Relaxed structures: Zn2Al3

In Zn2Al3, one Zn atom in 14 was replaced by In or Hg. All runs used one cell of 35 atoms, in which the atoms and the lattice relaxed.

Zn2Al3 (C2/m), relaxed in PBEsol (VASP):
{"group": "C2/m", "cell": {"a": 4.812, "b": 14.202, "c": 2.78, "beta": 125.19}, "sites": [["Al", "2b", 0, 0.5, 0], ["Al", "4g", 0, 0.3022, 0], ["Zn", "4g", 0, 0.0989, 0]]}

In substituting for Zn in Zn2Al3 (C2/m), 1 in 14, relaxed in PBEsol (VASP):
35
Lattice="-2.7434 7.9313 0 -4.2348 -2.0247 -7.0836 -4.2348 -2.0247 7.0836" pbc="T T T"
Zn -4.235 -2.025 -5.572
Al -5.607 -0.028 -4.272
Al -5.606 3.91 -4.272
Al -7.017 -1.987 -2.848
Al -4.235 -2.025 -2.802
Al -7.014 1.925 -2.814
Al -4.199 1.957 -2.814
Al -4.196 5.869 -2.848
Zn -8.419 -0.076 -1.419
Zn -5.634 -0.032 -1.414
Zn -2.895 -0.033 -1.403
Zn -8.318 3.915 -1.403
Zn -5.579 3.913 -1.414
Zn -2.794 3.958 -1.419
Al -7.007 -1.965 0.04
Al -4.235 -2.025 -0.012
Al -9.79 1.801 0.034
Al -7.007 1.922 -0.01
Al -4.206 1.959 -0.01
Al -1.423 2.08 0.034
Al -4.206 5.847 0.04
Zn -8.404 -0.08 1.443
Zn -5.592 -0.028 1.402
Zn -2.777 -0.019 1.373
Zn -8.436 3.901 1.373
Zn -5.621 3.91 1.402
Zn -2.809 3.962 1.443
Al -7.026 -2.047 2.839
Al -4.235 -2.025 2.751
Al -7.026 1.936 2.772
Al -4.187 1.946 2.772
Al -4.187 5.929 2.839
Al -5.646 0.023 4.233
Al -5.567 3.859 4.233
In -4.235 -2.025 5.72

Hg substituting for Zn in Zn2Al3 (C2/m), 1 in 14, relaxed in PBEsol (VASP):
35
Lattice="-2.8022 7.9186 0 -4.1819 -1.9719 -7.1403 -4.1819 -1.9719 7.1403" pbc="T T T"
Zn -4.182 -1.972 -5.627
Al -5.568 0.024 -4.319
Al -5.598 3.95 -4.319
Al -6.955 -1.927 -2.86
Al -4.211 5.901 -2.86
Al -4.182 -1.972 -2.815
Al -6.979 1.991 -2.83
Al -4.187 1.984 -2.83
Zn -8.367 0.014 -1.419
Zn -5.612 0.019 -1.419
Zn -2.88 0.006 -1.413
Zn -8.286 3.969 -1.413
Zn -5.554 3.956 -1.419
Zn -2.799 3.961 -1.419
Al -4.182 -1.972 -0.014
Al -6.948 -1.914 0.033
Al -9.738 1.93 0.025
Al -6.974 1.99 -0.006
Al -4.192 1.984 -0.006
Al -1.428 2.044 0.025
Al -4.218 5.889 0.033
Zn -8.349 0.004 1.432
Zn -5.561 0.021 1.413
Zn -2.768 0.005 1.391
Zn -8.398 3.97 1.391
Zn -5.605 3.954 1.413
Zn -2.817 3.971 1.432
Al -6.957 -1.967 2.844
Al -4.182 -1.972 2.773
Al -6.988 1.999 2.803
Al -4.178 1.976 2.803
Al -4.209 5.941 2.844
Al -5.599 0.058 4.284
Al -5.567 3.917 4.284
Hg -4.182 -1.972 5.761
